Ga2ScAlO6 (P4/mmm)

Ga2ScAlO6 was modelled from La2ScAlO6 (P4/mmm; itself made from LaAlO3 by substitution) by replacing La by Ga.

The geometry is from PBEsol (VASP, 520 eV cutoff) under symmetry constraints. Single-point runs followed with LAK (VASP). Values from the machine-learned potential MACE-MPA-0 follow a separate relaxation.

Computing times, on virtual CPUs of a shared server
Method | k-points | One run
PBEsol (VASP) | 9×9×5 | 3.5 min on 1 CPU
LAK (VASP) | 9×9×5 | 4.7 min on 2 CPUs
MACE-MPA-0 | n/a | under 1 s on 1 CPU
One run is the wall time to compute the 10-atom cell from scratch, at fixed geometry with those k-points, plus any analysis of its bands, orbitals and charges, which differs between methods.

A machine-learned potential finds that this structure, once disturbed, distorts and gains at least 767 meV per atom. The density of states is a broadened average over interpolated bands, and can be 20% or more from the value at the Fermi level itself.

The crystal is tetragonal (P4/mmm). Its primitive cell in extended XYZ format, in Å:
10
Lattice="3.8227 0 0 0 3.8227 0 0 0 7.7929" pbc="T T T"
O 1.911 0 0
O 0 1.911 0
O 0 0 1.803
O 1.911 0 3.896
O 0 1.911 3.896
O 0 0 5.989
Al 0 0 0
Sc 0 0 3.896
Ga 1.911 1.911 1.566
Ga 1.911 1.911 6.227

At 0 K, MACE-MPA-0 finds it unstable, with imaginary vibration at the zone centre (down to 291i cm⁻¹).

Property | Method and value
Formation energy (eV/atom) | PBEsol gives −1.572, MACE-MPA-0 gives −1.699
Volume per atom (Å³) | PBEsol gives 11.39, MACE-MPA-0 gives 12.08
Density of states at E_F (states/eV per atom) | PBEsol gives 0.61, LAK gives 0.51

It has no band gap in PBEsol, and the states at the Fermi level are mainly O p.